Relaxed structures: MoP

In MoP, every P atom was replaced by C, N or Sb. Each began in the structure of MoP, and the atoms and the lattice relaxed within its symmetry.

MoSb (P-6m2), relaxed in LDA:
{"group": "P-6m2", "cell": {"a": 3.506, "c": 3.553}, "sites": [["Mo", "1e", "2/3", "1/3", 0], ["Sb", "1b", 0, 0, 0.5]]}

MoSb (P-6m2), relaxed in r2SCAN:
{"group": "P-6m2", "cell": {"a": 3.572, "c": 3.573}, "sites": [["Mo", "1e", "2/3", "1/3", 0], ["Sb", "1b", 0, 0, 0.5]]}
